Relaxed structures: TaNb2CN2

In TaNb2CN2, every Ta atom was replaced by V or Mo. Each began in the structure of TaNb2CN2, and the atoms and the lattice relaxed within its symmetry.

TaNb2CN2 (P-6m2), relaxed in r2SCAN (VASP):
{"group": "P-6m2", "cell": {"a": 2.982, "c": 8.612}, "sites": [["C", "1a", 0, 0, 0], ["N", "2g", 0, 0, 0.3381], ["Nb", "2i", "2/3", "1/3", 0.1646], ["Ta", "1f", "2/3", "1/3", 0.5]]}

TaNb2CN2 (P-6m2), relaxed in LDA (SIESTA):
{"group": "P-6m2", "cell": {"a": 2.948, "c": 8.523}, "sites": [["C", "1a", 0, 0, 0], ["N", "2g", 0, 0, 0.3385], ["Nb", "2i", "2/3", "1/3", 0.1656], ["Ta", "1f", "2/3", "1/3", 0.5]]}

VNb2CN2 (P-6m2), relaxed in r2SCAN (VASP):
{"group": "P-6m2", "cell": {"a": 2.924, "c": 8.377}, "sites": [["C", "1a", 0, 0, 0], ["N", "2g", 0, 0, 0.348], ["Nb", "2i", "2/3", "1/3", 0.1709], ["V", "1f", "2/3", "1/3", 0.5]]}

VNb2CN2 (P-6m2), relaxed in LDA (SIESTA):
{"group": "P-6m2", "cell": {"a": 2.89, "c": 8.302}, "sites": [["C", "1a", 0, 0, 0], ["N", "2g", 0, 0, 0.3486], ["Nb", "2i", "2/3", "1/3", 0.1717], ["V", "1f", "2/3", "1/3", 0.5]]}

MoNb2CN2 (P-6m2), relaxed in r2SCAN (VASP):
{"group": "P-6m2", "cell": {"a": 2.951, "c": 8.589}, "sites": [["C", "1a", 0, 0, 0], ["Mo", "1f", "2/3", "1/3", 0.5], ["N", "2g", 0, 0, 0.3438], ["Nb", "2i", "2/3", "1/3", 0.1661]]}

MoNb2CN2 (P-6m2), relaxed in LDA (SIESTA):
{"group": "P-6m2", "cell": {"a": 2.922, "c": 8.491}, "sites": [["C", "1a", 0, 0, 0], ["Mo", "1f", "2/3", "1/3", 0.5], ["N", "2g", 0, 0, 0.3423], ["Nb", "2i", "2/3", "1/3", 0.167]]}

VNb2CN2 (P-6m2), held on the lattice of TaNb2CN2, relaxed in r2SCAN (VASP):
{"group": "P-6m2", "cell": {"a": 2.982, "c": 8.613}, "sites": [["C", "1a", 0, 0, 0], ["N", "2g", 0, 0, 0.3477], ["Nb", "2i", "2/3", "1/3", 0.1701], ["V", "1f", "2/3", "1/3", 0.5]]}

VNb2CN2 (P-6m2), held on the lattice of TaNb2CN2, relaxed in LDA (SIESTA):
{"group": "P-6m2", "cell": {"a": 2.949, "c": 8.523}, "sites": [["C", "1a", 0, 0, 0], ["N", "2g", 0, 0, 0.3481], ["Nb", "2i", "2/3", "1/3", 0.171], ["V", "1f", "2/3", "1/3", 0.5]]}
